Relaxed structures: InAsS

A uniaxial stress strained InAsS along [100]. Positive strain is tensile. Indices refer to the conventional cell of the ordered crystal (P21/m). The atoms and the rest of the lattice relaxed, so that the only stress is the imposed one.

InAsS (P21/m), relaxed in LDA (our DFT code):
{"group": "P2_1/m", "cell": {"a": 3.913, "b": 3.813, "c": 8.337, "beta": 92.97}, "sites": [["As", "2e", 0.2916, 0.75, 0.4901], ["In", "2e", 0.259, 0.75, 0.1728], ["S", "2e", 0.235, 0.75, 0.8683]]}

InAsS (P21/m), relaxed in BEEF-vdW (VASP):
{"group": "P2_1/m", "cell": {"a": 4.36, "b": 3.96, "c": 8.555, "beta": 96.77}, "sites": [["As", "2e", 0.313, 0.75, 0.4889], ["In", "2e", 0.17, 0.75, 0.1729], ["S", "2e", 0.2288, 0.75, 0.8767]]}

InAsS (P21/m), relaxed in r2SCAN+SOC (our DFT code):
{"group": "P2_1/m", "cell": {"a": 4.026, "b": 3.883, "c": 8.515, "beta": 94.71}, "sites": [["As", "2e", 0.3018, 0.75, 0.4842], ["In", "2e", 0.263, 0.75, 0.1707], ["S", "2e", 0.2273, 0.75, 0.8712]]}

InAsS (P21/m), relaxed in HSE06 (VASP):
{"group": "P2_1/m", "cell": {"a": 4.238, "b": 3.879, "c": 8.402, "beta": 96.16}, "sites": [["As", "2e", 0.3102, 0.75, 0.4892], ["In", "2e", 0.1681, 0.75, 0.1751], ["S", "2e", 0.2345, 0.75, 0.8785]]}

InAsS (P21/m), +0.8% uniaxial strain along [100], relaxed in r2SCAN (our DFT code):
{"group": "P2_1/m", "cell": {"a": 4.057, "b": 3.887, "c": 8.5, "beta": 94.9}, "sites": [["As", "2e", 0.3033, 0.75, 0.4854], ["In", "2e", 0.2327, 0.75, 0.1715], ["S", "2e", 0.2298, 0.75, 0.872]]}

InAsS (P21/m), +0.8% uniaxial strain along [100], relaxed in PBEsol (VASP):
{"group": "P2_1/m", "cell": {"a": 3.985, "b": 3.849, "c": 8.392, "beta": 93.44}, "sites": [["As", "2e", 0.2941, 0.75, 0.4901], ["In", "2e", 0.2578, 0.75, 0.1723], ["S", "2e", 0.2334, 0.75, 0.8688]]}

InAsS (P21/m), +0.8% uniaxial strain along [100], relaxed in LDA (our DFT code):
{"group": "P2_1/m", "cell": {"a": 3.944, "b": 3.802, "c": 8.329, "beta": 93.08}, "sites": [["As", "2e", 0.2929, 0.75, 0.4901], ["In", "2e", 0.2584, 0.75, 0.1723], ["S", "2e", 0.2346, 0.75, 0.868]]}

InAsS (P21/m), +0.8% uniaxial strain along [100], relaxed in BEEF-vdW (VASP):
{"group": "P2_1/m", "cell": {"a": 4.395, "b": 3.957, "c": 8.548, "beta": 96.95}, "sites": [["As", "2e", 0.3142, 0.75, 0.4893], ["In", "2e", 0.1656, 0.75, 0.1732], ["S", "2e", 0.2286, 0.75, 0.8774]]}

InAsS (P21/m), +0.8% uniaxial strain along [100], relaxed in r2SCAN+SOC (our DFT code):
{"group": "P2_1/m", "cell": {"a": 4.059, "b": 3.888, "c": 8.497, "beta": 94.93}, "sites": [["As", "2e", 0.3035, 0.75, 0.4855], ["In", "2e", 0.2297, 0.75, 0.1716], ["S", "2e", 0.23, 0.75, 0.8721]]}

InAsS (P21/m), +0.8% uniaxial strain along [100], relaxed in HSE06 (VASP):
{"group": "P2_1/m", "cell": {"a": 4.276, "b": 3.877, "c": 8.394, "beta": 96.42}, "sites": [["As", "2e", 0.3117, 0.75, 0.4893], ["In", "2e", 0.1637, 0.75, 0.1752], ["S", "2e", 0.2338, 0.75, 0.8791]]}

InAsS (P21/m), +1.6% uniaxial strain along [100], relaxed in r2SCAN (our DFT code):
{"group": "P2_1/m", "cell": {"a": 4.09, "b": 3.888, "c": 8.489, "beta": 95.12}, "sites": [["As", "2e", 0.3048, 0.75, 0.4859], ["In", "2e", 0.219, 0.75, 0.1718], ["S", "2e", 0.2305, 0.75, 0.8726]]}

InAsS (P21/m), +1.6% uniaxial strain along [100], relaxed in PBEsol (VASP):
{"group": "P2_1/m", "cell": {"a": 4.017, "b": 3.841, "c": 8.381, "beta": 93.6}, "sites": [["As", "2e", 0.2955, 0.75, 0.4901], ["In", "2e", 0.2536, 0.75, 0.1719], ["S", "2e", 0.2332, 0.75, 0.8685]]}

InAsS (P21/m), +1.6% uniaxial strain along [100], relaxed in LDA (our DFT code):
{"group": "P2_1/m", "cell": {"a": 3.975, "b": 3.78, "c": 8.335, "beta": 93.05}, "sites": [["As", "2e", 0.2934, 0.75, 0.4897], ["In", "2e", 0.2575, 0.75, 0.1718], ["S", "2e", 0.2345, 0.75, 0.8676]]}

InAsS (P21/m), +1.6% uniaxial strain along [100], relaxed in BEEF-vdW (VASP):
{"group": "P2_1/m", "cell": {"a": 4.43, "b": 3.954, "c": 8.542, "beta": 97.2}, "sites": [["As", "2e", 0.3154, 0.75, 0.4895], ["In", "2e", 0.1617, 0.75, 0.1734], ["S", "2e", 0.2283, 0.75, 0.878]]}

InAsS (P21/m), +1.6% uniaxial strain along [100], relaxed in r2SCAN+SOC (our DFT code):
{"group": "P2_1/m", "cell": {"a": 4.091, "b": 3.89, "c": 8.485, "beta": 95.14}, "sites": [["As", "2e", 0.305, 0.75, 0.486], ["In", "2e", 0.2165, 0.75, 0.1719], ["S", "2e", 0.2307, 0.75, 0.8728]]}

InAsS (P21/m), +1.6% uniaxial strain along [100], relaxed in HSE06 (VASP):
{"group": "P2_1/m", "cell": {"a": 4.311, "b": 3.876, "c": 8.39, "beta": 96.7}, "sites": [["As", "2e", 0.313, 0.75, 0.4896], ["In", "2e", 0.1589, 0.75, 0.1755], ["S", "2e", 0.2336, 0.75, 0.8799]]}

InAsS (P21/m), +2.4% uniaxial strain along [100], relaxed in r2SCAN (our DFT code):
{"group": "P2_1/m", "cell": {"a": 4.122, "b": 3.889, "c": 8.479, "beta": 95.34}, "sites": [["As", "2e", 0.3063, 0.75, 0.4863], ["In", "2e", 0.2082, 0.75, 0.1721], ["S", "2e", 0.2309, 0.75, 0.8733]]}

InAsS (P21/m), +2.4% uniaxial strain along [100], relaxed in PBEsol (VASP):
{"group": "P2_1/m", "cell": {"a": 4.048, "b": 3.836, "c": 8.37, "beta": 93.77}, "sites": [["As", "2e", 0.2971, 0.75, 0.4904], ["In", "2e", 0.2414, 0.75, 0.1718], ["S", "2e", 0.2344, 0.75, 0.8686]]}

InAsS (P21/m), +2.4% uniaxial strain along [100], relaxed in LDA (our DFT code):
{"group": "P2_1/m", "cell": {"a": 4.007, "b": 3.783, "c": 8.308, "beta": 93.35}, "sites": [["As", "2e", 0.2956, 0.75, 0.4902], ["In", "2e", 0.2501, 0.75, 0.1716], ["S", "2e", 0.2345, 0.75, 0.8674]]}

InAsS (P21/m), +2.4% uniaxial strain along [100], relaxed in BEEF-vdW (VASP):
{"group": "P2_1/m", "cell": {"a": 4.466, "b": 3.95, "c": 8.536, "beta": 97.42}, "sites": [["As", "2e", 0.3166, 0.75, 0.4898], ["In", "2e", 0.1585, 0.75, 0.1736], ["S", "2e", 0.2278, 0.75, 0.8785]]}

InAsS (P21/m), +2.4% uniaxial strain along [100], relaxed in r2SCAN+SOC (our DFT code):
{"group": "P2_1/m", "cell": {"a": 4.123, "b": 3.891, "c": 8.476, "beta": 95.36}, "sites": [["As", "2e", 0.3064, 0.75, 0.4863], ["In", "2e", 0.2061, 0.75, 0.1723], ["S", "2e", 0.231, 0.75, 0.8735]]}

InAsS (P21/m), +2.4% uniaxial strain along [100], relaxed in HSE06 (VASP):
{"group": "P2_1/m", "cell": {"a": 4.345, "b": 3.874, "c": 8.384, "beta": 96.93}, "sites": [["As", "2e", 0.3142, 0.75, 0.4898], ["In", "2e", 0.1554, 0.75, 0.1756], ["S", "2e", 0.2329, 0.75, 0.8804]]}

InAsS (P21/m), +2.4% uniaxial strain along [100], other dimensions held, relaxed in r2SCAN (our DFT code):
{"group": "P2_1/m", "cell": {"a": 4.122, "b": 3.882, "c": 8.518, "beta": 94.82}, "sites": [["As", "2e", 0.3058, 0.75, 0.486], ["In", "2e", 0.2086, 0.75, 0.1724], ["S", "2e", 0.2318, 0.75, 0.8738]]}

InAsS (P21/m), +2.4% uniaxial strain along [100], other dimensions held, relaxed in PBEsol (VASP):
{"group": "P2_1/m", "cell": {"a": 4.048, "b": 3.858, "c": 8.405, "beta": 93.38}, "sites": [["As", "2e", 0.2975, 0.75, 0.4902], ["In", "2e", 0.2378, 0.75, 0.1719], ["S", "2e", 0.235, 0.75, 0.8693]]}

InAsS (P21/m), +2.4% uniaxial strain along [100], other dimensions held, relaxed in LDA (our DFT code):
{"group": "P2_1/m", "cell": {"a": 4.007, "b": 3.821, "c": 8.329, "beta": 93.17}, "sites": [["As", "2e", 0.2969, 0.75, 0.4902], ["In", "2e", 0.2441, 0.75, 0.1718], ["S", "2e", 0.235, 0.75, 0.8684]]}

InAsS (P21/m), +2.4% uniaxial strain along [100], other dimensions held, relaxed in BEEF-vdW (VASP):
{"group": "P2_1/m", "cell": {"a": 4.464, "b": 3.96, "c": 8.557, "beta": 96.85}, "sites": [["As", "2e", 0.3166, 0.75, 0.4895], ["In", "2e", 0.1579, 0.75, 0.1736], ["S", "2e", 0.2277, 0.75, 0.8783]]}

InAsS (P21/m), +2.4% uniaxial strain along [100], other dimensions held, relaxed in r2SCAN+SOC (our DFT code):
{"group": "P2_1/m", "cell": {"a": 4.123, "b": 3.882, "c": 8.512, "beta": 94.84}, "sites": [["As", "2e", 0.3059, 0.75, 0.4861], ["In", "2e", 0.2065, 0.75, 0.1725], ["S", "2e", 0.232, 0.75, 0.8739]]}

InAsS (P21/m), +2.4% uniaxial strain along [100], other dimensions held, relaxed in HSE06 (VASP):
{"group": "P2_1/m", "cell": {"a": 4.344, "b": 3.88, "c": 8.401, "beta": 96.27}, "sites": [["As", "2e", 0.3141, 0.75, 0.4896], ["In", "2e", 0.1547, 0.75, 0.1758], ["S", "2e", 0.2331, 0.75, 0.8803]]}
